Monoclinic AuGaGeTe2Se2 from first principles

AuGaGeTe2Se2 was modelled from AuGaGeSe4 (I-4; itself made from CuAlGeSe4 by substitution) by replacing 50% of the Se by Te in an ordered pattern.

How was it computed?
Structure relaxed by PBE in our DFT code. Also run on that structure: the hybrid HSE06@PBE (GPAW). Relaxed separately: the machine-learned potential MACE-MPA-0.

Computing times, on virtual CPUs of a shared Intel Xeon (Granite Rapids) server
Method | k-points | One run
PBE (our DFT code) | 6×6×6 | not given
r2SCAN (GPAW) | 6×6×6 | 6.9 min on 4 CPUs
HSE06@PBE (GPAW) | 4×4×4 | 8.3 min on 2 CPUs
MACE-MPA-0 | n/a | under 1 s on 1 CPU
One run is the wall time to compute the 7-atom cell from scratch, at fixed geometry with those k-points, plus any analysis of its bands, orbitals and charges, which differs between methods.

Spin-orbit coupling is left out of the properties listed below, though the crystal holds Te.

What does the calculation predict?
Method | Band gap (eV) | Formation energy (eV/atom) | Volume per atom (Å³) | Bulk modulus (GPa)
PBE | 0.31 | −0.236 | 29.02 | n/a
HSE06@PBE | 0.88 | n/a | n/a | n/a
MACE-MPA-0 | n/a | −0.254 | 28.93 | 29

In PBE the gap is direct; the valence edge is mainly Te p and Se p.

What is known of its stability?
At 0 K, MACE-MPA-0 finds no imaginary vibration in a supercell of 56 atoms. Its PBE energy of mixing from AuGaGeSe4 and AuGaGeTe4 in the I-4 structure is +8 meV/atom.

Where are the atoms?
data_AuGaGeTe2Se2
_symmetry_space_group_name_H-M 'C2'
_symmetry_Int_Tables_number 5
_cell_length_a 8.315
_cell_length_b 11.301
_cell_length_c 5.907
_cell_angle_alpha 90
_cell_angle_beta 132.95
_cell_angle_gamma 90
loop_
_atom_site_label
_atom_site_fract_x
_atom_site_fract_y
_atom_site_fract_z
Ga1 0 0.7433 0.5
Ge1 0 0.5064 0
Te1 0.2178 0.364 0.4854
Se1 0.2359 0.6361 0.0016
Au1 0 0.0001 0

Ga has 2 Se at 2.48 and 2 Te at 2.66 Å; Ge has 2 Se at 2.44 and 2 Te at 2.65 Å.